Relaxed structures: Au2CuIn

One point defect at a time was put into strained Au2CuIn: Cu vacancy; In vacancy; In-on-Au antisite. The perfect cell has 32 atoms. Its lattice was held, and the atoms relaxed.

Au2CuIn (P4/mmm), under +1% of biaxial strain in the (001) plane, relaxed in PBE (VASP):
{"group": "P4/mmm", "cell": {"a": 4.262, "c": 3.875}, "sites": [["Au", "2f", 0, 0.5, 0], ["Cu", "1d", 0.5, 0.5, 0.5], ["In", "1b", 0, 0, 0.5]]}

A neutral Cu vacancy in Au2CuIn (P4/mmm), under +1% of biaxial strain in the (001) plane, 32-atom cell, relaxed in PBE (VASP):
{"group": "I4/mmm", "cell": {"a": 8.524, "c": 15.502}, "sites": [["Au", "16n", 0, 0.2466, 0.1212], ["Au", "16n", 0, 0.2553, 0.3711], ["Cu", "2a", 0, 0, 0], ["Cu", "4c", 0, 0.5, 0], ["Cu", "4d", 0, 0.5, 0.25], ["Cu", "4e", 0, 0, 0.2512], ["In", "8f", 0.25, 0.25, 0.25], ["In", "8h", 0.2379, 0.2379, 0.5]]}

A neutral In vacancy in Au2CuIn (P4/mmm), under +1% of biaxial strain in the (001) plane, 32-atom cell, relaxed in PBE (VASP):
{"group": "I4/mmm", "cell": {"a": 8.524, "c": 15.502}, "sites": [["Au", "16n", 0, 0.2402, 0.1137], ["Au", "16n", 0, 0.2508, 0.3711], ["Cu", "8f", 0.25, 0.25, 0.25], ["Cu", "8h", 0.2455, 0.2455, 0.5], ["In", "2b", 0, 0, 0.5], ["In", "4c", 0, 0.5, 0], ["In", "4d", 0, 0.5, 0.25], ["In", "4e", 0, 0, 0.2439]]}

A neutral In-on-Au antisite in Au2CuIn (P4/mmm), under +1% of biaxial strain in the (001) plane, 32-atom cell, relaxed in PBE (VASP):
{"group": "Immm", "cell": {"a": 8.524, "b": 8.524, "c": 15.502}, "sites": [["Au", "2b", 0, 0.5, 0.5], ["Au", "2c", 0, 0, 0.5], ["Au", "2d", 0, 0.5, 0], ["Au", "4i", 0, 0, 0.2455], ["Au", "4j", 0, 0.5, 0.24], ["Au", "8k", 0.25, 0.25, 0.25], ["Au", "8n", 0.2469, 0.2452, 0], ["Cu", "8l", 0, 0.246, 0.3747], ["Cu", "8l", 0, 0.2493, 0.1255], ["In", "2a", 0, 0, 0], ["In", "8m", 0.2341, 0.5, 0.3704], ["In", "8m", 0.2443, 0, 0.3767]]}
